Relaxed structures: Ba2CaSnSe4

In Ba2CaSnSe4, a fraction x of the Se atoms was replaced by S. Every composition used one cell of 8 atoms with 4 of these sites, and the atoms and the lattice relaxed.

Ba2CaSnSe2S2 (P2/m), unstable to distortion according to a learned potential, relaxed in PBEsol:
{"group": "P2/m", "cell": {"a": 7.488, "b": 4.336, "c": 7.558, "beta": 109.51}, "sites": [["Ba", "1a", 0, 0, 0], ["Ba", "1f", 0, 0.5, 0.5], ["Ca", "1e", 0.5, 0.5, 0], ["S", "2n", 0.2691, 0.5, 0.252], ["Se", "2m", 0.276, 0, 0.7622], ["Sn", "1g", 0.5, 0, 0.5]]}

Ba2CaSnSeS3 (Pm), unstable to distortion according to a learned potential, relaxed in PBEsol:
{"group": "Pm", "cell": {"a": 7.414, "b": 4.292, "c": 7.495, "beta": 109.43}, "sites": [["Ba", "1a", 0.0008, 0, 0.9971], ["Ba", "1b", 0.0123, 0.5, 0.5072], ["Ca", "1b", 0.4932, 0.5, 0.9937], ["S", "1a", 0.274, 0, 0.7673], ["S", "1b", 0.2681, 0.5, 0.2478], ["S", "1b", 0.7275, 0.5, 0.7444], ["Se", "1a", 0.7244, 0, 0.2419], ["Sn", "1a", 0.4999, 0, 0.5006]]}

Ba2CaSnS4 (P2/m), relaxed in PBEsol:
{"group": "P2/m", "cell": {"a": 7.345, "b": 4.257, "c": 7.417, "beta": 109.38}, "sites": [["Ba", "1a", 0, 0, 0], ["Ba", "1f", 0, 0.5, 0.5], ["Ca", "1e", 0.5, 0.5, 0], ["S", "2m", 0.2741, 0, 0.7626], ["S", "2n", 0.2712, 0.5, 0.2515], ["Sn", "1g", 0.5, 0, 0.5]]}
